Relaxed structures: CuAl6

Biaxial strain was applied to CuAl6 in the (001) plane. Positive strain is tensile. The atoms and the rest of the lattice relaxed, so that the only stress is the imposed one.

CuAl6 (I4/mmm), relaxed in r2SCAN (VASP):
{"group": "I4/mmm", "cell": {"a": 2.811, "c": 26.769}, "sites": [["Al", "4e", 0, 0, 0.1384], ["Al", "4e", 0, 0, 0.2867], ["Al", "4e", 0, 0, 0.438], ["Cu", "2a", 0, 0, 0]]}

CuAl6 (I4/mmm), relaxed in PBEsol (VASP):
{"group": "I4/mmm", "cell": {"a": 2.821, "c": 26.957}, "sites": [["Al", "4e", 0, 0, 0.1378], ["Al", "4e", 0, 0, 0.2869], ["Al", "4e", 0, 0, 0.4389], ["Cu", "2a", 0, 0, 0]]}

CuAl6 (I4/mmm), -0.75% biaxial strain in the (001) plane, relaxed in r2SCAN (VASP):
{"group": "I4/mmm", "cell": {"a": 2.79, "c": 27.012}, "sites": [["Al", "4e", 0, 0, 0.1382], ["Al", "4e", 0, 0, 0.2869], ["Al", "4e", 0, 0, 0.438], ["Cu", "2a", 0, 0, 0]]}

CuAl6 (I4/mmm), -0.75% biaxial strain in the (001) plane, relaxed in PBEsol (VASP):
{"group": "I4/mmm", "cell": {"a": 2.8, "c": 27.2}, "sites": [["Al", "4e", 0, 0, 0.1376], ["Al", "4e", 0, 0, 0.2871], ["Al", "4e", 0, 0, 0.4389], ["Cu", "2a", 0, 0, 0]]}

CuAl6 (I4/mmm), -1.5% biaxial strain in the (001) plane, relaxed in r2SCAN (VASP):
{"group": "I4/mmm", "cell": {"a": 2.769, "c": 27.224}, "sites": [["Al", "4e", 0, 0, 0.1381], ["Al", "4e", 0, 0, 0.287], ["Al", "4e", 0, 0, 0.4379], ["Cu", "2a", 0, 0, 0]]}

CuAl6 (I4/mmm), -1.5% biaxial strain in the (001) plane, relaxed in PBEsol (VASP):
{"group": "I4/mmm", "cell": {"a": 2.779, "c": 27.431}, "sites": [["Al", "4e", 0, 0, 0.1374], ["Al", "4e", 0, 0, 0.2872], ["Al", "4e", 0, 0, 0.4388], ["Cu", "2a", 0, 0, 0]]}

CuAl6 (I4/mmm), -2.25% biaxial strain in the (001) plane, relaxed in r2SCAN (VASP):
{"group": "I4/mmm", "cell": {"a": 2.748, "c": 27.42}, "sites": [["Al", "4e", 0, 0, 0.1381], ["Al", "4e", 0, 0, 0.2871], ["Al", "4e", 0, 0, 0.4377], ["Cu", "2a", 0, 0, 0]]}

CuAl6 (I4/mmm), -2.25% biaxial strain in the (001) plane, relaxed in PBEsol (VASP):
{"group": "I4/mmm", "cell": {"a": 2.758, "c": 27.593}, "sites": [["Al", "4e", 0, 0, 0.1375], ["Al", "4e", 0, 0, 0.2873], ["Al", "4e", 0, 0, 0.4385], ["Cu", "2a", 0, 0, 0]]}

CuAl6 (I4/mmm), -2.25% biaxial strain in the (001) plane, other dimensions held, relaxed in r2SCAN (VASP):
{"group": "I4/mmm", "cell": {"a": 2.748, "c": 26.765}, "sites": [["Al", "4e", 0, 0, 0.1383], ["Al", "4e", 0, 0, 0.2869], ["Al", "4e", 0, 0, 0.4376], ["Cu", "2a", 0, 0, 0]]}

CuAl6 (I4/mmm), -2.25% biaxial strain in the (001) plane, other dimensions held, relaxed in PBEsol (VASP):
{"group": "I4/mmm", "cell": {"a": 2.758, "c": 26.955}, "sites": [["Al", "4e", 0, 0, 0.1378], ["Al", "4e", 0, 0, 0.2871], ["Al", "4e", 0, 0, 0.4383], ["Cu", "2a", 0, 0, 0]]}
